Relaxed structures: CuInS2

In CuInS2, one S atom in 16 was replaced by P, Cl or As. All runs used one cell of 32 atoms, in which the atoms and the lattice relaxed.

CuInS2 (I-42d), relaxed in vdW-DF3-opt2 (Quantum ESPRESSO):
{"group": "I-42d", "cell": {"a": 5.528, "c": 11.118}, "sites": [["Cu", "4a", 0, 0, 0], ["In", "4b", 0, 0, 0.5], ["S", "8d", 0.2182, 0.75, 0.125]]}

CuInS2 (I-42d), relaxed in r2SCAN+rVV10 (our DFT code):
{"group": "I-42d", "cell": {"a": 5.499, "c": 11.08}, "sites": [["Cu", "4a", 0, 0, 0], ["In", "4b", 0, 0, 0.5], ["S", "8d", 0.2209, 0.75, 0.125]]}

P substituting for S in CuInS2 (I-42d), 1 in 16, relaxed in r2SCAN (our DFT code):
32
Lattice="5.5119 5.5077 -0.0083 -5.5119 5.5077 0.0083 5.4954 0 11.1819" pbc="T T T"
In -2.734 8.247 0.02
In 2.745 8.25 -0.005
Cu -0.003 10.99 0.019
S 1.23 4.154 1.367
S -1.206 6.853 1.388
S 4.286 6.873 1.393
S 1.226 9.614 1.398
Cu 0.013 2.761 2.786
In 2.766 5.488 2.819
In -2.834 5.58 2.848
Cu -0.026 8.26 2.793
P 1.372 1.68 4.194
S -1.403 3.963 4.171
S 4.147 3.963 4.217
S 1.372 7.028 4.194
In 5.577 5.58 5.54
Cu 2.73 2.761 5.602
In -0.023 5.488 5.569
Cu 2.769 8.26 5.595
S 3.97 1.365 6.987
S 7.03 4.106 6.982
S 1.514 4.154 7.021
S 3.949 6.853 7
In 5.51 2.742 8.385
Cu 2.737 5.513 8.421
Cu 8.259 5.482 8.361
In 5.478 8.247 8.368
S 6.884 6.72 9.749
S 4.119 4.269 9.785
S 1.355 6.72 9.821
S 4.119 9.786 9.785
Cu 5.502 5.513 11.149

P substituting for S in CuInS2 (I-42d), 1 in 16, relaxed in PBEsol (our DFT code):
32
Lattice="5.4713 5.4684 -0.0072 -5.4713 5.4684 0.0072 5.457 0 11.0957" pbc="T T T"
In -2.713 8.187 0.023
Cu -0.003 10.911 0.018
S 1.196 4.126 1.356
S -1.173 6.802 1.381
S 4.278 6.823 1.382
S 1.192 9.544 1.39
Cu 0.002 2.749 2.748
In 2.747 5.448 2.799
In -2.814 5.54 2.828
Cu -0.022 8.197 2.774
S -1.393 3.91 4.136
P 1.362 1.696 4.162
S 4.118 3.91 4.187
S 1.362 7.003 4.162
In -0.022 5.448 5.525
In 5.539 5.54 5.495
Cu 2.747 8.197 5.549
Cu 2.723 2.749 5.575
S 3.918 1.354 6.935
S 7.004 4.075 6.927
S 3.898 6.802 6.942
S 1.529 4.126 6.967
In 5.473 2.721 8.322
Cu 8.199 5.442 8.298
In 5.438 8.187 8.301
Cu 2.718 5.475 8.357
S 4.091 4.262 9.71
S 1.347 6.648 9.748
S 6.835 6.648 9.671
S 4.091 9.74 9.71
Cu 5.464 5.475 11.062
In 8.18 8.19 11.09

P substituting for S in CuInS2 (I-42d), 1 in 16, relaxed in vdW-DF3-opt2 (Quantum ESPRESSO):
32
Lattice="5.5115 5.508 -0.0082 -5.5115 5.508 0.0082 5.4952 0 11.1813" pbc="T T T"
In -2.732 8.246 0.022
In 2.745 8.248 -0.005
Cu -0.002 10.987 0.02
S 1.211 4.156 1.366
S -1.188 6.85 1.391
S 4.304 6.871 1.393
S 1.209 9.612 1.401
Cu 0.006 2.768 2.772
In 2.766 5.488 2.821
Cu -0.027 8.258 2.795
In -2.838 5.583 2.852
P 1.372 1.709 4.194
S -1.404 3.945 4.167
S 4.147 3.945 4.22
S 1.372 7.048 4.194
In 5.581 5.583 5.536
Cu 2.738 2.768 5.616
In -0.023 5.488 5.567
Cu 2.77 8.258 5.593
S 3.951 1.363 6.987
S 7.046 4.104 6.979
S 1.532 4.156 7.022
S 3.931 6.85 6.997
In 5.51 2.74 8.385
Cu 2.737 5.515 8.424
Cu 8.257 5.479 8.36
In 5.476 8.246 8.366
S 6.884 6.701 9.745
S 4.119 4.286 9.785
S 1.354 6.701 9.824
S 4.119 9.804 9.785
Cu 5.502 5.515 11.146

P substituting for S in CuInS2 (I-42d), 1 in 16, relaxed in r2SCAN+rVV10 (our DFT code):
32
Lattice="5.4862 5.4814 -0.0084 -5.4862 5.4814 0.0084 5.4694 0 11.1411" pbc="T T T"
In -2.72 8.207 0.023
In 2.732 8.209 -0.005
Cu -0.004 10.936 0.02
S 1.22 4.137 1.361
S -1.194 6.817 1.384
S 4.271 6.839 1.388
S 1.215 9.566 1.394
Cu 0.01 2.753 2.768
In 2.755 5.461 2.811
In -2.823 5.554 2.838
Cu -0.026 8.219 2.784
P 1.365 1.682 4.179
S -1.399 3.939 4.153
S 4.13 3.939 4.205
S 1.365 6.999 4.179
In -0.025 5.461 5.547
In 5.554 5.554 5.52
Cu 2.72 2.753 5.589
Cu 2.757 8.219 5.573
S 3.946 1.358 6.961
S 1.511 4.137 6.997
S 7.002 4.085 6.955
S 3.925 6.817 6.974
Cu 8.221 5.455 8.33
In 5.451 8.207 8.335
In 5.485 2.728 8.355
Cu 2.723 5.488 8.394
S 4.1 4.252 9.749
S 6.852 6.683 9.71
S 4.1 9.744 9.749
S 1.348 6.683 9.789
Cu 5.477 5.488 11.105

Cl substituting for S in CuInS2 (I-42d), 1 in 16, relaxed in r2SCAN (our DFT code):
32
Lattice="5.5583 5.5528 0.0104 -5.5583 5.5528 -0.0104 5.5792 0 11.2619" pbc="T T T"
Cu 0.002 11.087 0.002
S 1.248 4.189 1.372
S 4.301 6.932 1.383
S -1.178 6.983 1.359
S 1.21 9.683 1.381
Cu -0.285 3.041 2.552
In -2.656 5.444 2.662
In 2.769 5.56 2.814
Cu 0.033 8.306 2.806
Cl 1.397 1.38 4.222
S 4.174 3.987 4.173
S 1.397 7.101 4.222
S -1.38 3.987 4.271
In 0.026 5.56 5.629
Cu 2.761 8.306 5.638
In 5.451 5.444 5.782
Cu 3.08 3.041 5.892
S 4.052 1.379 7.071
S 7.143 4.13 7.073
S 1.547 4.189 7.072
S 3.973 6.983 7.085
In 5.608 2.751 8.496
Cu 8.351 5.534 8.452
Cu 2.804 5.556 8.475
In 5.561 8.331 8.466
S 6.956 6.762 9.818
S 4.187 4.304 9.853
S 1.418 6.762 9.888
S 4.187 9.893 9.853
Cu 5.57 5.556 11.231
In 2.813 8.331 11.239
In 8.324 8.304 11.22

Cl substituting for S in CuInS2 (I-42d), 1 in 16, relaxed in PBEsol (our DFT code):
32
Lattice="5.5164 5.5128 0.001 -5.5164 5.5128 -0.001 5.5183 0 11.1455" pbc="T T T"
Cu 0.003 11.007 -0.001
S -1.136 6.936 1.344
S 1.215 4.149 1.359
S 4.299 6.872 1.366
S 1.187 9.619 1.37
Cu -0.252 2.981 2.566
In -2.638 5.426 2.648
In 2.744 5.521 2.783
Cu 0.035 8.258 2.779
S 4.139 3.934 4.128
Cl 1.38 1.442 4.179
S -1.38 3.934 4.231
S 1.38 7.072 4.179
In 0.016 5.521 5.576
Cu 2.724 8.258 5.58
In 5.397 5.426 5.711
Cu 3.011 2.981 5.793
S 3.977 1.359 6.993
S 1.544 4.149 7
S 7.089 4.106 6.99
S 3.896 6.936 7.015
In 5.539 2.734 8.397
Cu 2.761 5.512 8.387
Cu 8.273 5.494 8.361
In 5.507 8.267 8.38
S 6.894 6.689 9.721
S 4.139 4.3 9.752
S 1.384 6.689 9.783
S 4.139 9.839 9.752
Cu 5.517 5.512 11.118
In 8.255 8.247 11.109
In 2.771 8.267 11.125

Cl substituting for S in CuInS2 (I-42d), 1 in 16, relaxed in vdW-DF3-opt2 (Quantum ESPRESSO):
32
Lattice="5.5578 5.5524 0.0015 -5.5578 5.5524 -0.0015 5.5607 0 11.2354" pbc="T T T"
Cu 0.006 11.085 0
S 1.231 4.179 1.37
S 4.327 6.921 1.38
S -1.151 6.985 1.353
S 1.202 9.687 1.382
Cu -0.257 3.008 2.586
In -2.66 5.469 2.672
In 2.765 5.559 2.806
Cu 0.037 8.314 2.801
Cl 1.391 1.457 4.213
S 4.173 3.969 4.159
S 1.391 7.115 4.213
S -1.392 3.969 4.267
In 0.016 5.559 5.62
Cu 2.744 8.314 5.625
Cu 3.038 3.008 5.84
In 5.441 5.469 5.754
S 4.012 1.369 7.048
S 7.136 4.135 7.046
S 1.55 4.179 7.056
S 3.932 6.985 7.073
Cu 8.333 5.532 8.427
In 5.548 8.326 8.448
In 5.582 2.751 8.465
Cu 2.784 5.55 8.455
S 4.171 4.322 9.831
S 6.945 6.742 9.799
S 4.171 9.905 9.831
S 1.396 6.742 9.863
Cu 5.558 5.55 11.207
In 2.793 8.326 11.214
In 8.318 8.303 11.198

Cl substituting for S in CuInS2 (I-42d), 1 in 16, relaxed in r2SCAN+rVV10 (our DFT code):
32
Lattice="5.5305 5.5218 -0.0001 -5.5305 5.5218 0.0001 5.5301 0 11.1966" pbc="T T T"
Cu 0.004 11.022 0.008
S -1.152 6.944 1.345
S 1.239 4.153 1.365
S 4.29 6.885 1.378
S 1.213 9.634 1.38
Cu -0.249 2.991 2.58
In -2.645 5.446 2.668
In 2.75 5.528 2.795
Cu 0.034 8.271 2.794
S 4.146 3.959 4.145
Cl 1.382 1.444 4.199
S 1.382 7.06 4.199
S -1.382 3.959 4.253
In 0.015 5.528 5.603
Cu 2.731 8.271 5.603
In 5.41 5.446 5.73
Cu 3.014 2.991 5.817
S 4.005 1.363 7.019
S 7.082 4.113 7.018
S 1.526 4.153 7.032
S 3.917 6.944 7.052
In 5.556 2.733 8.435
Cu 2.765 5.517 8.431
Cu 8.291 5.501 8.389
In 5.513 8.281 8.418
S 4.147 4.278 9.797
S 1.386 6.716 9.837
S 6.909 6.716 9.757
S 4.147 9.841 9.797
Cu 5.53 5.517 11.163
In 2.782 8.281 11.176
In 8.269 8.255 11.159

As substituting for S in CuInS2 (I-42d), 1 in 16, relaxed in r2SCAN (our DFT code):
32
Lattice="5.5217 5.5192 -0.0111 -5.5217 5.5192 0.0111 5.4996 0 11.2118" pbc="T T T"
In -2.733 8.261 0.025
Cu -0.005 10.998 0.021
S 1.241 4.18 1.351
S -1.198 6.859 1.38
S 4.285 6.879 1.381
S 1.228 9.612 1.39
Cu -0.069 2.845 2.712
In 2.771 5.504 2.826
In -2.829 5.566 2.824
Cu -0.024 8.265 2.797
As 1.372 1.732 4.206
S -1.416 3.97 4.194
S 4.16 3.97 4.217
S 1.372 7.037 4.206
In -0.027 5.504 5.585
In 5.573 5.566 5.588
Cu 2.768 8.265 5.614
Cu 2.813 2.845 5.699
S 3.981 1.36 7.019
S 7.038 4.093 7.01
S 3.942 6.859 7.031
S 1.504 4.18 7.06
In 5.523 2.735 8.425
Cu 8.271 5.479 8.38
In 5.477 8.261 8.386
Cu 2.735 5.528 8.467
S 4.122 4.267 9.812
S 6.892 6.729 9.753
S 4.122 9.798 9.812
S 1.352 6.729 9.87
Cu 5.509 5.528 11.157
In 8.243 8.254 11.187

As substituting for S in CuInS2 (I-42d), 1 in 16, relaxed in PBEsol (our DFT code):
32
Lattice="5.4776 5.4796 -0.0101 -5.4776 5.4796 0.0101 5.4575 0 11.1347" pbc="T T T"
In -2.71 8.2 0.028
Cu -0.006 10.917 0.02
S 1.205 4.154 1.339
S -1.164 6.808 1.376
S 4.274 6.826 1.371
S 1.192 9.54 1.383
Cu -0.078 2.835 2.675
In -2.808 5.524 2.805
In 2.749 5.463 2.809
Cu -0.021 8.202 2.78
As 1.362 1.751 4.177
S -1.404 3.914 4.164
S 4.128 3.914 4.189
S 1.362 7.012 4.177
In -0.025 5.463 5.545
In 5.532 5.524 5.548
Cu 2.745 8.202 5.573
Cu 2.802 2.835 5.679
S 3.927 1.346 6.972
S 7.009 4.061 6.961
S 1.519 4.154 7.015
S 3.888 6.808 6.978
Cu 8.207 5.438 8.323
In 5.434 8.2 8.326
In 5.481 2.713 8.369
Cu 2.716 5.494 8.412
S 4.091 4.261 9.744
S 6.839 6.656 9.682
S 4.091 9.749 9.744
S 1.342 6.656 9.806
Cu 5.466 5.494 11.076
In 8.178 8.193 11.109

As substituting for S in CuInS2 (I-42d), 1 in 16, relaxed in vdW-DF3-opt2 (Quantum ESPRESSO):
32
Lattice="5.5199 5.5203 -0.0122 -5.5199 5.5203 0.0122 5.4955 0 11.2255" pbc="T T T"
In -2.73 8.259 0.028
Cu -0.006 10.995 0.022
S 1.222 4.185 1.347
S -1.178 6.855 1.386
S 4.303 6.874 1.383
S 1.209 9.608 1.393
Cu -0.084 2.864 2.694
In 2.768 5.504 2.832
In -2.834 5.568 2.829
Cu -0.024 8.263 2.801
As 1.371 1.77 4.211
S -1.419 3.949 4.2
S 4.161 3.949 4.222
S 1.371 7.058 4.211
In -0.027 5.504 5.59
In 5.576 5.568 5.593
Cu 2.765 8.263 5.621
Cu 2.825 2.864 5.728
S 3.958 1.354 7.027
S 7.052 4.088 7.017
S 3.92 6.855 7.036
S 1.52 4.185 7.075
In 5.518 2.731 8.436
Cu 8.267 5.475 8.388
In 5.471 8.259 8.395
Cu 2.733 5.536 8.485
S 4.119 4.285 9.824
S 6.89 6.709 9.759
S 4.119 9.814 9.824
S 1.347 6.709 9.888
Cu 5.504 5.536 11.163
In 8.239 8.252 11.199

As substituting for S in CuInS2 (I-42d), 1 in 16, relaxed in r2SCAN+rVV10 (our DFT code):
32
Lattice="5.4957 5.4927 -0.0116 -5.4957 5.4927 0.0116 5.4725 0 11.1709" pbc="T T T"
In -2.718 8.221 0.028
Cu -0.006 10.943 0.022
S 1.231 4.164 1.344
S -1.186 6.823 1.377
S 4.269 6.844 1.376
S 1.217 9.563 1.387
Cu -0.072 2.837 2.696
In -2.82 5.541 2.815
In 2.759 5.476 2.818
Cu -0.025 8.222 2.788
As 1.365 1.736 4.191
S -1.414 3.946 4.177
S 4.144 3.946 4.204
S 1.365 7.007 4.191
In -0.029 5.476 5.563
In 5.55 5.541 5.567
Cu 2.756 8.222 5.593
Cu 2.802 2.837 5.686
S 3.957 1.351 6.994
S 7.009 4.07 6.983
S 1.499 4.164 7.037
S 3.917 6.823 7.004
Cu 8.232 5.45 8.348
In 5.496 2.72 8.395
Cu 2.72 5.504 8.441
In 5.449 8.221 8.353
S 6.859 6.691 9.713
S 4.101 4.25 9.776
S 1.344 6.691 9.839
S 4.101 9.754 9.776
Cu 5.483 5.504 11.111
In 8.203 8.212 11.146
